Relaxed structures: Na2NF

In Na2NF at 5 GPa, every N atom was replaced by P or As. Each began in the structure of Na2NF, and the atoms and the lattice relaxed at 5 GPa within its symmetry.

Na2PF (P-6m2), at 5 GPa, relaxed in PBEsol (VASP):
{"group": "P-6m2", "cell": {"a": 3.879, "c": 10.343}, "sites": [["F", "2h", "1/3", "2/3", 0.126], ["Na", "1a", 0, 0, 0], ["Na", "1d", "1/3", "2/3", 0.5], ["Na", "2i", "2/3", "1/3", 0.229], ["P", "2g", 0, 0, 0.3989]]}

Na2AsF (P-6m2), at 5 GPa, relaxed in PBEsol (VASP):
{"group": "P-6m2", "cell": {"a": 3.915, "c": 10.637}, "sites": [["As", "2g", 0, 0, 0.39], ["F", "2h", "1/3", "2/3", 0.1228], ["Na", "1a", 0, 0, 0], ["Na", "1d", "1/3", "2/3", 0.5], ["Na", "2i", "2/3", "1/3", 0.2209]]}
